Relaxed structures: In4Te5S

In In4Te5S, every S atom was replaced by O or Se. Each began in the structure of In4Te5S, and the atoms and the lattice relaxed within its symmetry.

In4Te5O (Cm), relaxed in PBEsol:
{"group": "Cm", "cell": {"a": 7.556, "b": 12.661, "c": 7.487, "beta": 109.35}, "sites": [["In", "4b", 0.0129, 0.3589, 0.4887], ["In", "4b", 0.0131, 0.1627, 0.9867], ["O", "2a", 0.0723, 0.5, 0.401], ["Te", "2a", 0.1592, 0, 0.8415], ["Te", "4b", 0.1131, 0.1586, 0.3866], ["Te", "4b", 0.1202, 0.3606, 0.8918]]}
